Relaxed structures: Sr2TeBr2

A uniaxial stress strained Sr2TeBr2 along [0001]. Positive strain is tensile. Indices refer to the conventional cell of the ordered crystal (R-3m). The atoms and the rest of the lattice relaxed, so that the only stress is the imposed one.

Sr2TeBr2 (R-3m), relaxed in LDA (VASP):
{"group": "R-3m", "cell": {"a": 4.549, "c": 28.832}, "sites": [["Br", "6c", 0, 0, 0.2154], ["Sr", "6c", 0, 0, 0.4003], ["Te", "3a", 0, 0, 0]]}

Sr2TeBr2 (R-3m), relaxed in rev-vdW-DF2 (CP2K):
{"group": "R-3m", "cell": {"a": 4.647, "c": 29.838}, "sites": [["Br", "6c", 0, 0, 0.2163], ["Sr", "6c", 0, 0, 0.3995], ["Te", "3a", 0, 0, 0]]}

Sr2TeBr2 (R-3m), +0.75% uniaxial strain along [0001], relaxed in HSE06+D3 (VASP):
{"group": "R-3m", "cell": {"a": 4.643, "c": 30.433}, "sites": [["Br", "6c", 0, 0, 0.2195], ["Sr", "6c", 0, 0, 0.3981], ["Te", "3a", 0, 0, 0]]}

Sr2TeBr2 (R-3m), +0.75% uniaxial strain along [0001], relaxed in rVV10 (our DFT code):
{"group": "R-3m", "cell": {"a": 4.655, "c": 29.662}, "sites": [["Br", "6c", 0, 0, 0.2151], ["Sr", "6c", 0, 0, 0.4004], ["Te", "3a", 0, 0, 0]]}

Sr2TeBr2 (R-3m), +0.75% uniaxial strain along [0001], relaxed in r2SCAN+D3(BJ) (our DFT code):
{"group": "R-3m", "cell": {"a": 4.631, "c": 30.006}, "sites": [["Br", "6c", 0, 0, 0.2176], ["Sr", "6c", 0, 0, 0.3991], ["Te", "3a", 0, 0, 0]]}

Sr2TeBr2 (R-3m), +0.75% uniaxial strain along [0001], relaxed in LDA (VASP):
{"group": "R-3m", "cell": {"a": 4.542, "c": 29.049}, "sites": [["Br", "6c", 0, 0, 0.2158], ["Sr", "6c", 0, 0, 0.4], ["Te", "3a", 0, 0, 0]]}

Sr2TeBr2 (R-3m), +0.75% uniaxial strain along [0001], relaxed in rev-vdW-DF2 (CP2K):
{"group": "R-3m", "cell": {"a": 4.64, "c": 30.058}, "sites": [["Br", "6c", 0, 0, 0.2167], ["Sr", "6c", 0, 0, 0.3992], ["Te", "3a", 0, 0, 0]]}

Sr2TeBr2 (R-3m), +1.5% uniaxial strain along [0001], relaxed in HSE06+D3 (VASP):
{"group": "R-3m", "cell": {"a": 4.638, "c": 30.66}, "sites": [["Br", "6c", 0, 0, 0.22], ["Sr", "6c", 0, 0, 0.3977], ["Te", "3a", 0, 0, 0]]}

Sr2TeBr2 (R-3m), +1.5% uniaxial strain along [0001], relaxed in rVV10 (our DFT code):
{"group": "R-3m", "cell": {"a": 4.647, "c": 29.883}, "sites": [["Br", "6c", 0, 0, 0.2155], ["Sr", "6c", 0, 0, 0.4001], ["Te", "3a", 0, 0, 0]]}

Sr2TeBr2 (R-3m), +1.5% uniaxial strain along [0001], relaxed in r2SCAN+D3(BJ) (our DFT code):
{"group": "R-3m", "cell": {"a": 4.625, "c": 30.23}, "sites": [["Br", "6c", 0, 0, 0.2181], ["Sr", "6c", 0, 0, 0.3987], ["Te", "3a", 0, 0, 0]]}

Sr2TeBr2 (R-3m), +1.5% uniaxial strain along [0001], relaxed in LDA (VASP):
{"group": "R-3m", "cell": {"a": 4.535, "c": 29.265}, "sites": [["Br", "6c", 0, 0, 0.2162], ["Sr", "6c", 0, 0, 0.3997], ["Te", "3a", 0, 0, 0]]}

Sr2TeBr2 (R-3m), +1.5% uniaxial strain along [0001], relaxed in rev-vdW-DF2 (CP2K):
{"group": "R-3m", "cell": {"a": 4.635, "c": 30.282}, "sites": [["Br", "6c", 0, 0, 0.2171], ["Sr", "6c", 0, 0, 0.3989], ["Te", "3a", 0, 0, 0]]}

Sr2TeBr2 (R-3m), +2.25% uniaxial strain along [0001], relaxed in HSE06+D3 (VASP):
{"group": "R-3m", "cell": {"a": 4.635, "c": 30.887}, "sites": [["Br", "6c", 0, 0, 0.2206], ["Sr", "6c", 0, 0, 0.3974], ["Te", "3a", 0, 0, 0]]}

Sr2TeBr2 (R-3m), +2.25% uniaxial strain along [0001], relaxed in rVV10 (our DFT code):
{"group": "R-3m", "cell": {"a": 4.641, "c": 30.104}, "sites": [["Br", "6c", 0, 0, 0.2159], ["Sr", "6c", 0, 0, 0.3998], ["Te", "3a", 0, 0, 0]]}

Sr2TeBr2 (R-3m), +2.25% uniaxial strain along [0001], relaxed in r2SCAN+D3(BJ) (our DFT code):
{"group": "R-3m", "cell": {"a": 4.621, "c": 30.453}, "sites": [["Br", "6c", 0, 0, 0.2185], ["Sr", "6c", 0, 0, 0.3984], ["Te", "3a", 0, 0, 0]]}

Sr2TeBr2 (R-3m), +2.25% uniaxial strain along [0001], relaxed in LDA (VASP):
{"group": "R-3m", "cell": {"a": 4.53, "c": 29.481}, "sites": [["Br", "6c", 0, 0, 0.2167], ["Sr", "6c", 0, 0, 0.3994], ["Te", "3a", 0, 0, 0]]}

Sr2TeBr2 (R-3m), +2.25% uniaxial strain along [0001], relaxed in rev-vdW-DF2 (CP2K):
{"group": "R-3m", "cell": {"a": 4.629, "c": 30.506}, "sites": [["Br", "6c", 0, 0, 0.2176], ["Sr", "6c", 0, 0, 0.3986], ["Te", "3a", 0, 0, 0]]}

Sr2TeBr2 (R-3m), +2.25% uniaxial strain along [0001], other dimensions held, relaxed in HSE06+D3 (VASP):
{"group": "R-3m", "cell": {"a": 4.648, "c": 30.887}, "sites": [["Br", "6c", 0, 0, 0.2209], ["Sr", "6c", 0, 0, 0.3973], ["Te", "3a", 0, 0, 0]]}

Sr2TeBr2 (R-3m), +2.25% uniaxial strain along [0001], other dimensions held, relaxed in rVV10 (our DFT code):
{"group": "R-3m", "cell": {"a": 4.662, "c": 30.104}, "sites": [["Br", "6c", 0, 0, 0.2164], ["Sr", "6c", 0, 0, 0.3997], ["Te", "3a", 0, 0, 0]]}

Sr2TeBr2 (R-3m), +2.25% uniaxial strain along [0001], other dimensions held, relaxed in r2SCAN+D3(BJ) (our DFT code):
{"group": "R-3m", "cell": {"a": 4.637, "c": 30.453}, "sites": [["Br", "6c", 0, 0, 0.2189], ["Sr", "6c", 0, 0, 0.3983], ["Te", "3a", 0, 0, 0]]}

Sr2TeBr2 (R-3m), +2.25% uniaxial strain along [0001], other dimensions held, relaxed in LDA (VASP):
{"group": "R-3m", "cell": {"a": 4.549, "c": 29.481}, "sites": [["Br", "6c", 0, 0, 0.2172], ["Sr", "6c", 0, 0, 0.3992], ["Te", "3a", 0, 0, 0]]}

Sr2TeBr2 (R-3m), +2.25% uniaxial strain along [0001], other dimensions held, relaxed in rev-vdW-DF2 (CP2K):
{"group": "R-3m", "cell": {"a": 4.647, "c": 30.506}, "sites": [["Br", "6c", 0, 0, 0.218], ["Sr", "6c", 0, 0, 0.3984], ["Te", "3a", 0, 0, 0]]}
